Relaxed structures: W3MoSe6Te2

Biaxial strain was applied to W3MoSe6Te2 in the (001) plane. Positive strain is tensile. Indices refer to the conventional cell of the ordered crystal (Pm). The atoms and the rest of the lattice relaxed, so that the only stress is the imposed one.

W3MoSe6Te2 (Pm), -0.8% biaxial strain in the (001) plane, relaxed in PBE+D3(BJ) (VASP):
{"group": "Pm", "cell": {"a": 5.719, "b": 3.307, "c": 13.161, "beta": 90.02}, "sites": [["Mo", "1b", 0.1655, 0.5, 0.7532], ["Se", "1a", 0.3341, 0, 0.8787], ["Se", "1a", 0.6658, 0, 0.379], ["Se", "1b", 0.1655, 0.5, 0.3812], ["Se", "1b", 0.1658, 0.5, 0.125], ["Se", "1b", 0.8343, 0.5, 0.6257], ["Se", "1b", 0.8355, 0.5, 0.8809], ["Te", "1a", 0.3341, 0, 0.6086], ["Te", "1a", 0.6647, 0, 0.1079], ["W", "1a", 0.3287, 0, 0.2532], ["W", "1a", 0.6706, 0, 0.7536], ["W", "1b", 0.8355, 0.5, 0.2531]]}

W3MoSe6Te2 (Pm), -1.6% biaxial strain in the (001) plane, relaxed in PBE+D3(BJ) (VASP):
{"group": "Pm", "cell": {"a": 5.673, "b": 3.28, "c": 13.206, "beta": 90.02}, "sites": [["Mo", "1b", 0.1656, 0.5, 0.7532], ["Se", "1a", 0.3337, 0, 0.8791], ["Se", "1a", 0.6661, 0, 0.3795], ["Se", "1b", 0.1656, 0.5, 0.3814], ["Se", "1b", 0.1659, 0.5, 0.1247], ["Se", "1b", 0.8342, 0.5, 0.6254], ["Se", "1b", 0.8356, 0.5, 0.8811], ["Te", "1a", 0.3338, 0, 0.6081], ["Te", "1a", 0.6648, 0, 0.1074], ["W", "1a", 0.3294, 0, 0.2532], ["W", "1a", 0.6701, 0, 0.7536], ["W", "1b", 0.8352, 0.5, 0.2531]]}

W3MoSe6Te2 (Pm), -2.4% biaxial strain in the (001) plane, relaxed in PBE+D3(BJ) (VASP):
{"group": "Pm", "cell": {"a": 5.627, "b": 3.253, "c": 13.252, "beta": 90.02}, "sites": [["Mo", "1b", 0.1658, 0.5, 0.7532], ["Se", "1a", 0.3334, 0, 0.8796], ["Se", "1a", 0.6664, 0, 0.38], ["Se", "1b", 0.1656, 0.5, 0.3816], ["Se", "1b", 0.166, 0.5, 0.1245], ["Se", "1b", 0.8341, 0.5, 0.6252], ["Se", "1b", 0.8356, 0.5, 0.8814], ["Te", "1a", 0.3335, 0, 0.6077], ["Te", "1a", 0.6651, 0, 0.1069], ["W", "1a", 0.33, 0, 0.2532], ["W", "1a", 0.6696, 0, 0.7536], ["W", "1b", 0.8349, 0.5, 0.2531]]}

W3MoSe6Te2 (Pm), -2.4% biaxial strain in the (001) plane, other dimensions held, relaxed in PBE+D3(BJ) (VASP):
{"group": "Pm", "cell": {"a": 5.627, "b": 3.253, "c": 13.118, "beta": 90.02}, "sites": [["Mo", "1b", 0.1657, 0.5, 0.7532], ["Se", "1a", 0.3331, 0, 0.8808], ["Se", "1a", 0.6666, 0, 0.3812], ["Se", "1b", 0.1656, 0.5, 0.3828], ["Se", "1b", 0.1661, 0.5, 0.1232], ["Se", "1b", 0.834, 0.5, 0.6239], ["Se", "1b", 0.8356, 0.5, 0.8825], ["Te", "1a", 0.3335, 0, 0.6066], ["Te", "1a", 0.6652, 0, 0.1058], ["W", "1a", 0.33, 0, 0.2533], ["W", "1a", 0.6696, 0, 0.7537], ["W", "1b", 0.8351, 0.5, 0.2531]]}
